Monoclinic MgHfZr from first principles

This crystal was derived from MgZr2 (R-3m) by making a 1 + 1 superlattice of Zr and Hf (10-10) planes.

Our DFT code relaxed the cell in r2SCAN, with our DFT code's soft PAW datasets, plane waves to 500 eV, Gaussian smearing of 0.1 eV. That geometry also served for the hybrid HSE06 (our DFT code) and PBEsol+SOC (VASP). A copy was also relaxed with PBEsol (our DFT code).

Computing times, on virtual CPUs of a shared AMD EPYC server
Method | k-points | One run
r2SCAN (our DFT code) | 11×7×5 | 97 s on 1 CPU
r2SCAN (VASP) | 11×7×5 | not given
PBEsol (our DFT code) | 11×7×5 | 50 s on 1 CPU
PBEsol+SOC (VASP) | 11×7×5 | not given
MS-B86bl (VASP) | 11×7×5 | not given
LAK (VASP) | 11×7×5 | not given
HSE06 (our DFT code) | 10×7×5 | 2.9 min on 8 CPUs
HSE03 (our DFT code) | 10×7×5 | 2.2 min on 8 CPUs
One run is the wall time to compute the 6-atom cell from scratch, at fixed geometry with those k-points, plus any analysis of its bands, orbitals and charges, which differs between methods.

HSE06 tends to make a metal's bands too wide and its moments too large, so a GGA is often nearer to measurement. The density of states is a broadened average over interpolated bands, and can be 20% or more from the value at the Fermi level itself.

Property | Method and value
Formation energy (eV/atom) | r2SCAN gives 0.040, PBEsol gives 0.045
Volume per atom (Å³) | r2SCAN gives 23.03, PBEsol gives 22.33
Bulk modulus (GPa) | PBEsol gives 76
Density of states within 0.4 eV of E_F (states/eV per atom) | r2SCAN gives 0.63, HSE06 gives 0.45, PBEsol gives 0.76, PBEsol+SOC gives 0.78
Shear modulus (GPa) | PBEsol gives 48
Debye temperature from elasticity (K) | PBEsol gives 300

It has no band gap in r2SCAN, and the states at the Fermi level are mainly Hf d and Zr d. It has none in HSE06 or HSE03 either. The machine-learned potential PET-MAD-S 1.6 disagrees on the shear modulus, giving 28 GPa.

At 0 K, PBEsol finds no imaginary vibration at the zone centre. In r2SCAN it is unstable against its elements.

The crystal is monoclinic (P2/m). Its primitive cell in extended XYZ format, in Å:
6
Lattice="-3.2143 0 0 0 -0.0021 -5.5725 0 -7.7127 1.8545" pbc="T T T"
Mg 0 0 0
Mg -1.607 -0.001 -2.786
Hf 0 -5.072 0.01
Hf 0 -2.643 -3.728
Zr -1.607 -5.061 -2.797
Zr -1.607 -2.654 -0.921